Relaxed structures: Co2Cu2Al3

One point defect at a time was put into Co2Cu2Al3: Cu-on-Al antisite (next to 5 Al, 5 Co and 4 Cu); Co-on-Cu antisite (next to 5 Al, 5 Co and 4 Cu). The perfect cell has 35 atoms. Its lattice was held, and the atoms relaxed.

Co2Cu2Al3 (I4mm), spin-polarized, relaxed in PBEsol:
{"group": "I4mm", "cell": {"a": 2.846, "c": 20.422}, "sites": [["Al", "2a", 0, 0, 0.7068], ["Al", "2a", 0, 0, 0.8622], ["Al", "2a", 0, 0, 0.9999], ["Co", "2a", 0, 0, 0.1434], ["Co", "2a", 0, 0, 0.4307], ["Cu", "2a", 0, 0, 0.285], ["Cu", "2a", 0, 0, 0.5719]]}

A neutral Cu-on-Al antisite (next to 5 Al, 5 Co and 4 Cu) in Co2Cu2Al3 (I4mm), 35-atom cell, spin-polarized, relaxed in PBEsol:
{"group": "I4", "cell": {"a": 6.365, "c": 20.422}, "sites": [["Al", "2a", 0, 0, 0.1344], ["Al", "2a", 0, 0, 0.2943], ["Al", "8c", 0.0991, 0.7008, 0.6378], ["Al", "8c", 0.1, 0.6991, 0.7933], ["Al", "8c", 0.1061, 0.6972, 0.5001], ["Co", "2a", 0, 0, 0.5682], ["Co", "2a", 0, 0, 0.8555], ["Co", "8c", 0.1001, 0.6996, 0.3572], ["Co", "8c", 0.1013, 0.6964, 0.0703], ["Cu", "2a", 0, 0, 0.4291], ["Cu", "2a", 0, 0, 0.7156], ["Cu", "2a", 0, 0, 0.9975], ["Cu", "8c", 0.0995, 0.703, 0.2146], ["Cu", "8c", 0.0996, 0.7008, 0.9281]]}

A neutral Co-on-Cu antisite (next to 5 Al, 5 Co and 4 Cu) in Co2Cu2Al3 (I4mm), 35-atom cell, spin-polarized, relaxed in PBEsol:
{"group": "I4", "cell": {"a": 6.365, "c": 20.422}, "sites": [["Al", "2a", 0, 0, 0.0913], ["Al", "2a", 0, 0, 0.7995], ["Al", "2a", 0, 0, 0.9377], ["Al", "8c", 0.0986, 0.6998, 0.5938], ["Al", "8c", 0.0994, 0.7036, 0.2995], ["Al", "8c", 0.1003, 0.7004, 0.4375], ["Co", "2a", 0, 0, 0.2293], ["Co", "2a", 0, 0, 0.3696], ["Co", "2a", 0, 0, 0.6575], ["Co", "8c", 0.0986, 0.7, 0.869], ["Co", "8c", 0.0986, 0.7062, 0.1573], ["Cu", "2a", 0, 0, 0.5152], ["Cu", "8c", 0.1002, 0.6977, 0.728], ["Cu", "8c", 0.1005, 0.6985, 0.0149]]}
